Relaxed structures: YCuSnS3

In YCuSnS3, a fraction x of the S atoms was replaced by Se. Every composition used one cell of 12 atoms with 6 of these sites, and the atoms and the lattice relaxed.

YCuSnS3 (Ama2), relaxed in BEEF-vdW (VASP):
{"group": "Ama2", "cell": {"a": 10.316, "b": 13.018, "c": 4.029}, "sites": [["Cu", "4b", 0.25, 0.0288, 0.4659], ["S", "4b", 0.25, 0.4228, 0.4907], ["S", "8c", 0.0662, 0.1347, 0.5062], ["Sn", "4b", 0.25, 0.2438, 0.8493], ["Y", "4a", 0, 0, 0.0027]]}

YCuSnS3 (Ama2), relaxed in CAM-B3LYP (our DFT code):
{"group": "Ama2", "cell": {"a": 10.386, "b": 13.067, "c": 4.082}, "sites": [["Cu", "4b", 0.25, 0.0203, 0.4756], ["S", "4b", 0.25, 0.4205, 0.4972], ["S", "8c", 0.0701, 0.1298, 0.5127], ["Sn", "4b", 0.25, 0.2414, 0.8145], ["Y", "4a", 0, 0, 0.0083]]}

YCuSnSeS2 (Cc), relaxed in BEEF-vdW (VASP):
{"group": "Cc", "cell": {"a": 4.075, "b": 13.24, "c": 10.352, "beta": 90.06}, "sites": [["Cu", "4a", 0.4672, 0.0277, 0.7498], ["S", "4a", 0.0049, 0.3678, 0.0676], ["S", "4a", 0.4924, 0.4254, 0.7515], ["Se", "4a", 0.0024, 0.3562, 0.4392], ["Sn", "4a", 0.3529, 0.2504, 0.2394], ["Y", "4a", 0.0013, 0.003, 0.5024]]}

YCuSnSeS2 (Cc), relaxed in r2SCAN (our DFT code):
{"group": "Cc", "cell": {"a": 4.042, "b": 13.067, "c": 10.323, "beta": 90.05}, "sites": [["Cu", "4a", 0.0234, 0.4748, 0.7497], ["S", "4a", 0.0054, 0.0739, 0.7514], ["S", "4a", 0.4956, 0.1324, 0.0711], ["Se", "4a", 0.4974, 0.1431, 0.4361], ["Sn", "4a", 0.1591, 0.2492, 0.2394], ["Y", "4a", 0.4978, 0.4971, 0.5023]]}

YCuSnSe2S (Cc), relaxed in BEEF-vdW (VASP):
{"group": "Cc", "cell": {"a": 4.129, "b": 13.376, "c": 10.69, "beta": 90.01}, "sites": [["Cu", "4a", 0.0499, 0.4666, 0.7503], ["S", "4a", 0.4889, 0.1283, 0.4319], ["Se", "4a", 0.016, 0.083, 0.7485], ["Se", "4a", 0.4905, 0.141, 0.0622], ["Sn", "4a", 0.1417, 0.2361, 0.2594], ["Y", "4a", 0.4918, 0.4973, 0.9978]]}

YCuSnSe2S (Cc), relaxed in CAM-B3LYP (our DFT code):
{"group": "Cc", "cell": {"a": 4.184, "b": 13.435, "c": 10.731, "beta": 90.08}, "sites": [["Cu", "4a", 0.4641, 0.0232, 0.7501], ["S", "4a", 0.0169, 0.3764, 0.4276], ["Se", "4a", 0.0161, 0.3656, 0.0671], ["Se", "4a", 0.4915, 0.4157, 0.7487], ["Sn", "4a", 0.3199, 0.2646, 0.2586], ["Y", "4a", 0.0127, 0.0029, 0.9978]]}

Y2Cu2Sn2Se5S (P1), relaxed in BEEF-vdW (VASP):
12
Lattice="10.6951 0.0464 -0.0094 0.0273 6.7554 2.1272 -0.0314 -6.7254 2.0282" pbc="T T T"
Y 0.004 0.024 0.113
Y 5.373 0.079 0.094
Sn 2.734 3.543 1.652
Cu 2.687 -0.403 2.035
Se 2.654 -5.615 2.085
Se 0.679 -1.844 2.199
Se 4.723 -1.841 2.189
S 6.054 1.775 2.162
Se 9.988 1.952 2.177
Se 8.059 5.693 2.321
Cu 7.999 0.494 2.388
Sn 7.848 -3.441 2.798

Y2Cu2Sn2Se5S (P1), relaxed in r2SCAN (our DFT code):
12
Lattice="10.6365 0.0325 -0.0082 0.0204 6.6611 2.1079 -0.0239 -6.6327 2.0143" pbc="T T T"
Y 0.002 0.023 0.115
Y 5.345 0.071 0.101
Sn 2.707 3.48 1.59
Cu 2.677 -0.375 2.048
Se 2.647 -5.555 2.081
Se 0.71 -1.812 2.181
Se 4.663 -1.814 2.176
S 6.057 1.752 2.152
Se 9.899 1.905 2.163
Cu 7.95 0.438 2.325
Se 8.005 5.619 2.288
Sn 7.82 -3.404 2.82

YCuSnSe3 (Ama2), relaxed in BEEF-vdW (VASP):
{"group": "Ama2", "cell": {"a": 10.712, "b": 13.575, "c": 4.186}, "sites": [["Cu", "4b", 0.25, 0.0326, 0.4511], ["Se", "4b", 0.25, 0.4197, 0.4862], ["Se", "8c", 0.0625, 0.1383, 0.5082], ["Sn", "4b", 0.25, 0.2413, 0.861], ["Y", "4a", 0, 0, 0.0065]]}

YCuSnSe3 (Ama2), relaxed in r2SCAN (our DFT code):
{"group": "Ama2", "cell": {"a": 10.658, "b": 13.387, "c": 4.146}, "sites": [["Cu", "4b", 0.25, 0.0299, 0.4628], ["Se", "4b", 0.25, 0.4209, 0.4892], ["Se", "8c", 0.0659, 0.138, 0.5067], ["Sn", "4b", 0.25, 0.2415, 0.8497], ["Y", "4a", 0, 0, 0.006]]}
